Relaxed structures: VIr3

In VIr3, one V atom in 8 was replaced by Ti, Nb or W. All runs used one cell of 32 atoms, in which the atoms and the lattice relaxed.

VIr3 (Pm-3m), relaxed in r2SCAN+SOC:
{"group": "Pm-3m", "cell": {"a": 3.809}, "sites": [["Ir", "3c", 0, 0.5, 0.5], ["V", "1a", 0, 0, 0]]}

VIr3 (Pm-3m), relaxed in HSE03:
{"group": "Pm-3m", "cell": {"a": 3.793}, "sites": [["Ir", "3c", 0, 0.5, 0.5], ["V", "1a", 0, 0, 0]]}

Ti substituting for V in VIr3 (Pm-3m), 1 in 8, relaxed in r2SCAN:
{"group": "Pm-3m", "cell": {"a": 7.629}, "sites": [["Ir", "12i", 0, 0.2522, 0.2522], ["Ir", "12j", 0.2503, 0.2503, 0.5], ["Ti", "1a", 0, 0, 0], ["V", "1b", 0.5, 0.5, 0.5], ["V", "3c", 0, 0.5, 0.5], ["V", "3d", 0, 0, 0.5]]}

Ti substituting for V in VIr3 (Pm-3m), 1 in 8, relaxed in PBEsol:
{"group": "Pm-3m", "cell": {"a": 7.598}, "sites": [["Ir", "12i", 0, 0.2521, 0.2521], ["Ir", "12j", 0.2503, 0.2503, 0.5], ["Ti", "1a", 0, 0, 0], ["V", "1b", 0.5, 0.5, 0.5], ["V", "3c", 0, 0.5, 0.5], ["V", "3d", 0, 0, 0.5]]}

Ti substituting for V in VIr3 (Pm-3m), 1 in 8, relaxed in r2SCAN+SOC:
{"group": "Pm-3m", "cell": {"a": 7.629}, "sites": [["Ir", "12i", 0, 0.2522, 0.2522], ["Ir", "12j", 0.2503, 0.2503, 0.5], ["Ti", "1a", 0, 0, 0], ["V", "1b", 0.5, 0.5, 0.5], ["V", "3c", 0, 0.5, 0.5], ["V", "3d", 0, 0, 0.5]]}

Ti substituting for V in VIr3 (Pm-3m), 1 in 8, relaxed in HSE06:
{"group": "Pm-3m", "cell": {"a": 7.592}, "sites": [["Ir", "12i", 0, 0.2523, 0.2523], ["Ir", "12j", 0.2503, 0.2503, 0.5], ["Ti", "1a", 0, 0, 0], ["V", "1b", 0.5, 0.5, 0.5], ["V", "3c", 0, 0.5, 0.5], ["V", "3d", 0, 0, 0.5]]}

Nb substituting for V in VIr3 (Pm-3m), 1 in 8, relaxed in r2SCAN:
{"group": "Pm-3m", "cell": {"a": 7.643}, "sites": [["Ir", "12i", 0, 0.2529, 0.2529], ["Ir", "12j", 0.2504, 0.2504, 0.5], ["Nb", "1a", 0, 0, 0], ["V", "1b", 0.5, 0.5, 0.5], ["V", "3c", 0, 0.5, 0.5], ["V", "3d", 0, 0, 0.5]]}

Nb substituting for V in VIr3 (Pm-3m), 1 in 8, relaxed in PBEsol:
{"group": "Pm-3m", "cell": {"a": 7.612}, "sites": [["Ir", "12i", 0, 0.2528, 0.2528], ["Ir", "12j", 0.2504, 0.2504, 0.5], ["Nb", "1a", 0, 0, 0], ["V", "1b", 0.5, 0.5, 0.5], ["V", "3c", 0, 0.5, 0.5], ["V", "3d", 0, 0, 0.5]]}

Nb substituting for V in VIr3 (Pm-3m), 1 in 8, relaxed in r2SCAN+SOC:
{"group": "Pm-3m", "cell": {"a": 7.643}, "sites": [["Ir", "12i", 0, 0.2529, 0.2529], ["Ir", "12j", 0.2504, 0.2504, 0.5], ["Nb", "1a", 0, 0, 0], ["V", "1b", 0.5, 0.5, 0.5], ["V", "3c", 0, 0.5, 0.5], ["V", "3d", 0, 0, 0.5]]}

Nb substituting for V in VIr3 (Pm-3m), 1 in 8, relaxed in HSE06:
{"group": "Pm-3m", "cell": {"a": 7.604}, "sites": [["Ir", "12i", 0, 0.2528, 0.2528], ["Ir", "12j", 0.2504, 0.2504, 0.5], ["Nb", "1a", 0, 0, 0], ["V", "1b", 0.5, 0.5, 0.5], ["V", "3c", 0, 0.5, 0.5], ["V", "3d", 0, 0, 0.5]]}

W substituting for V in VIr3 (Pm-3m), 1 in 8, relaxed in r2SCAN:
{"group": "Pm-3m", "cell": {"a": 7.635}, "sites": [["Ir", "12i", 0, 0.251, 0.251], ["Ir", "12j", 0.2501, 0.2501, 0.5], ["V", "1b", 0.5, 0.5, 0.5], ["V", "3c", 0, 0.5, 0.5], ["V", "3d", 0, 0, 0.5], ["W", "1a", 0, 0, 0]]}

W substituting for V in VIr3 (Pm-3m), 1 in 8, relaxed in PBEsol:
{"group": "Pm-3m", "cell": {"a": 7.605}, "sites": [["Ir", "12i", 0, 0.2511, 0.2511], ["Ir", "12j", 0.2501, 0.2501, 0.5], ["V", "1b", 0.5, 0.5, 0.5], ["V", "3c", 0, 0.5, 0.5], ["V", "3d", 0, 0, 0.5], ["W", "1a", 0, 0, 0]]}

W substituting for V in VIr3 (Pm-3m), 1 in 8, relaxed in r2SCAN+SOC:
{"group": "Pm-3m", "cell": {"a": 7.635}, "sites": [["Ir", "12i", 0, 0.251, 0.251], ["Ir", "12j", 0.2501, 0.2501, 0.5], ["V", "1b", 0.5, 0.5, 0.5], ["V", "3c", 0, 0.5, 0.5], ["V", "3d", 0, 0, 0.5], ["W", "1a", 0, 0, 0]]}

W substituting for V in VIr3 (Pm-3m), 1 in 8, relaxed in HSE06:
{"group": "Pm-3m", "cell": {"a": 7.598}, "sites": [["Ir", "12i", 0, 0.251, 0.251], ["Ir", "12j", 0.2501, 0.2501, 0.5], ["V", "1b", 0.5, 0.5, 0.5], ["V", "3c", 0, 0.5, 0.5], ["V", "3d", 0, 0, 0.5], ["W", "1a", 0, 0, 0]]}

W substituting for V in VIr3 (Pm-3m), 1 in 8, relaxed in HSE03:
{"group": "Pm-3m", "cell": {"a": 7.603}, "sites": [["Ir", "12i", 0, 0.251, 0.251], ["Ir", "12j", 0.2501, 0.2501, 0.5], ["V", "1b", 0.5, 0.5, 0.5], ["V", "3c", 0, 0.5, 0.5], ["V", "3d", 0, 0, 0.5], ["W", "1a", 0, 0, 0]]}
